Zr5Cd (Cmmm)

This crystal was modelled from Zr5In (Cmmm) by replacing In by Cd.

How was it computed?
VASP relaxed the cell in r2SCAN, with PBE PAW potentials (Zr_sv, Cd), a 450 eV cutoff, Gaussian smearing of 0.1 eV. That geometry also served for SG4 (VASP). A copy was also relaxed with PBEsol (GPAW) and the machine-learned potential PET-OMAD-S.

Computing times, on virtual CPUs of a shared Intel Xeon server
Method | k-points | One run
r2SCAN (VASP) | 8×8×8 | not given
r2SCAN (GPAW) | 8×8×8 | 8.1 min on 8 CPUs
PBEsol (GPAW) | 8×8×8 | 2.4 min on 6 CPUs
SG4 (VASP) | 8×8×8 | not given
PET-OMAD-S | n/a | under 1 s on 1 CPU
One run is the wall time to compute the 6-atom cell from scratch, at fixed geometry with those k-points, plus any analysis of its bands, orbitals and charges, which differs between methods.

SG4 is a GGA for solids, built on the semiclassical atom's expansion to fourth order. The density of states is a broadened average over interpolated bands, and can be 20% or more from the value at the Fermi level itself.

Where are the atoms?
The crystal is orthorhombic (Cmmm). Its primitive cell in fractional coordinates:
a, b, c = 7.122, 7.122, 4.47 Å; α, β, γ = 90°, 90°, 143.21°
Zr 0 0 0
Zr 0.6665 0.3335 0
Zr 0.3335 0.6665 0
Zr 0.834 0.166 0.5
Zr 0.166 0.834 0.5
Cd 0.5 0.5 0.5

What does the calculation predict?
Property | r2SCAN | PBEsol | PET-OMAD-S | SG4
Formation energy (eV/atom) | −0.036 | −0.062 | −0.079 | n/a
Volume per atom (Å³) | 22.63 | 21.56 | 21.59 | n/a
Bulk modulus (GPa) | n/a | n/a | 96 | n/a
Density of states at E_F (states/eV per atom) | 1.08 | 1.12 | n/a | 1.19

It has no band gap in r2SCAN, and the states at the Fermi level are mainly Zr d.

What is known of its stability?
At 0 K, PET-OMAD-S finds no imaginary vibration in a supercell of 12 atoms.